Crystal record: Sn3SiO8 (R-3)

Sn3SiO8 was built from Sn3GeO8 (R-3; itself made from SnO2 by substitution) by replacing Ge by Si.

Structure relaxed by PBE in the program VASP. Also run on that structure: the hybrid HSE06@PBE (GPAW) and r2SCAN (VASP). Relaxed separately: the machine-learned potential MACE-MPA-0.

Computing times, on virtual CPUs of a shared server
Method | k-points | One run
PBE (VASP) | 5×5×5 | not given
r2SCAN (VASP) | 5×5×5 | not given
HSE06@PBE (GPAW) | 3×3×3 | 1.7 min on 4 CPUs
MACE-MPA-0 | n/a | under 1 s on 1 CPU
One run is the wall time to compute the 12-atom cell from scratch, at fixed geometry with those k-points, plus any analysis of its bands, orbitals and charges, which differs between methods.

In r2SCAN, the valence edge lies off the points of symmetry and was only roughly located, which at times puts the hole mass 10% or more off.

{"space_group": "R-3 (No. 148, hexagonal axes)", "abc_angstrom": [6.977, 6.977, 8.916], "angles": [90, 90, 120], "sites": [["O", "6c", 0, 0, 0.1421], ["O", "18f", 0.2799, 0.4182, 0.0591], ["Si", "3b", 0, 0, 0.5], ["Sn", "9d", 0, 0.5, 0.5]]}

Si has 6 O at 1.85 Å; Sn has 6 O at 2.03 to 2.19 Å.

Property | Method and value
Band gap (eV) | PBE gives 0.99, HSE06@PBE gives 2.53, r2SCAN gives 1.60
Formation energy (eV/atom) | PBE gives −1.701, MACE-MPA-0 gives −1.884
Volume per atom (Å³) | PBE gives 10.44, MACE-MPA-0 gives 10.36
Bulk modulus (GPa) | PBE gives 212, MACE-MPA-0 gives 233
Harmonic-mean electron mass (m_e) | PBE gives 0.154, r2SCAN gives 0.188
Harmonic-mean hole mass (m_e) | r2SCAN gives 2.89
Shear modulus (GPa) | PBE gives 108, MACE-MPA-0 gives 114
Debye temperature from elasticity (K) | PBE gives 605, MACE-MPA-0 gives 621

In PBE the gap is indirect; the valence edge is mainly O p; the conduction edge is mainly Sn s and O s.

At 0 K, PBE finds no imaginary vibration at the zone centre.